Relaxed structures: WSeTe

The amount of Bi in WSeTe was varied, by putting it in place of one Te atom (site 4 of 4) in cells of 36 and 12 atoms. In each cell the atoms and the lattice relaxed.

Bi substituting for Te (site 4 of 4) in WSeTe (P3m1), 8.33% Bi, spin-polarized, relaxed in PBE+D3(BJ) (GPAW):
{"group": "P31m", "cell": {"a": 5.855, "c": 26.475}, "sites": [["Bi", "1a", 0, 0, 0.1974], ["Se", "1a", 0, 0, 0.0569], ["Se", "1a", 0, 0, 0.5603], ["Se", "1a", 0, 0, 0.6847], ["Se", "2b", "1/3", "2/3", 0.0568], ["Se", "2b", "1/3", "2/3", 0.5603], ["Se", "2b", "1/3", "2/3", 0.6847], ["Se", "3c", 0, 0.3327, 0.4475], ["Te", "2b", "1/3", "2/3", 0.1891], ["Te", "3c", 0, 0.3333, 0.9433], ["Te", "3c", 0, 0.3334, 0.802], ["Te", "3c", 0, 0.3348, 0.3147], ["W", "1a", 0, 0, 0.3856], ["W", "1a", 0, 0, 0.8727], ["W", "2b", "1/3", "2/3", 0.3861], ["W", "2b", "1/3", "2/3", 0.8727], ["W", "3c", 0, 0.3316, 0.1176], ["W", "3c", 0, 0.3333, 0.6225]]}

Bi substituting for Te (site 4 of 4) in WSeTe (P3m1), 25% Bi, relaxed in PBE+D3(BJ) (GPAW):
12
Lattice="3.3528 0 0 -1.6764 -2.9036 0 0 0 -27.016" pbc="T T T"
Te 0 -1.936 -25.364
W 1.676 -0.968 -23.479
Te 0 -1.936 -21.597
Se 1.676 -0.968 -18.49
W 0 -1.936 -16.831
Se 1.676 -0.968 -15.174
Se 0 -1.936 -12.167
W 1.676 -0.968 -10.522
Te 0 -1.936 -8.627
Bi 1.676 -0.968 -5.309
W 0 -1.936 -3.079
Se 1.676 -0.968 -1.457
